Triclinic CuHgGe2P3As from first principles

This crystal was built from Hg2Ge2P3As (C2) by replacing 50% of the Hg by Zn in an ordered pattern, then replacing Zn by Cu.

Method
The geometry is from r2SCAN (VASP, 500 eV cutoff). Single-point runs followed with the hybrid HSE06 (VASP). Values from the machine-learned potential PET-OMat-S follow a separate relaxation.

Computing times, on virtual CPUs of a shared Intel Xeon server
Method | k-points | One run
r2SCAN (VASP) | 7×7×7 | not given
r2SCAN (GPAW) | 7×7×7 | 10 min on 8 CPUs
HSE06 (VASP) | 6×6×6 | not given
PET-OMat-S | n/a | under 1 s on 1 CPU
One run is the wall time to compute the 8-atom cell from scratch, at fixed geometry with those k-points, plus any analysis of its bands, orbitals and charges, which differs between methods. HSE06 (VASP) takes its exact exchange from every second k-point along each axis.

The formation energy's elemental references include orthorhombic P. HSE06 tends to make a metal's bands too wide and its moments too large, so a GGA is often nearer to measurement. The density of states is a broadened average over interpolated bands, and can be 20% or more from the value at the Fermi level itself.

Structure
{"space_group": "P1 (No. 1)", "abc_angstrom": [5.545, 5.581, 6.686], "angles": [114.14, 114.22, 90.26], "sites": [["P", "1a", 0.2557, 0.5303, 0.0189], ["P", "1a", 0.4581, 0.25, 0.4816], ["P", "1a", 0.9984, 0.731, 0.4825], ["Ge", "1a", 0.61, 0.3812, 0.2518], ["Ge", "1a", 0.3569, 0.618, 0.745], ["As", "1a", 0.7475, 0.9882, 0.019], ["Cu", "1a", 0.1323, 0.8699, 0.2619], ["Hg", "1a", 0.8693, 0.1313, 0.7391]]}

Stability
At 0 K, PET-OMat-S finds no imaginary vibration in a supercell of 64 atoms.

Properties
Property | Method and value
Formation energy (eV/atom) | r2SCAN gives −0.018, PET-OMat-S gives 0.001
Volume per atom (Å³) | r2SCAN gives 21.06, PET-OMat-S gives 21.74
Bulk modulus (GPa) | PET-OMat-S gives 69
Density of states at E_F (states/eV per atom) | r2SCAN gives 0.46, HSE06 gives 0.38

It has no band gap in r2SCAN. It has none in HSE06 either.